Relaxed structures: TaNbC2

The Nb and Ta atoms of TaNbC2 were arranged in different patterns on the sites that they share. All patterns used one cell of 12 atoms with 6 of these sites, and the atoms and the lattice relaxed.

TaNbC2 (C2/m), C2/m order, relaxed in PBEsol:
{"group": "C2/m", "cell": {"a": 16.331, "b": 3.14, "c": 5.446, "beta": 109.39}, "sites": [["C", "4i", 0.0832, 0.5, 0.2495], ["C", "4i", 0.0834, 0, 0.7503], ["C", "4i", 0.2494, 0.5, 0.7455], ["Nb", "2d", 0, 0.5, 0.5], ["Nb", "4i", 0.1673, 0.5, 0.0002], ["Ta", "2a", 0, 0, 0], ["Ta", "4i", 0.1661, 0, 0.4996]]}

TaNbC2 (C2/m), R-3m order, relaxed in PBEsol:
{"group": "C2/m", "cell": {"a": 5.444, "b": 3.141, "c": 5.446, "beta": 109.36}, "sites": [["C", "4i", 0.2487, 0, 0.7463], ["Nb", "2a", 0, 0, 0], ["Ta", "2d", 0, 0.5, 0.5]]}
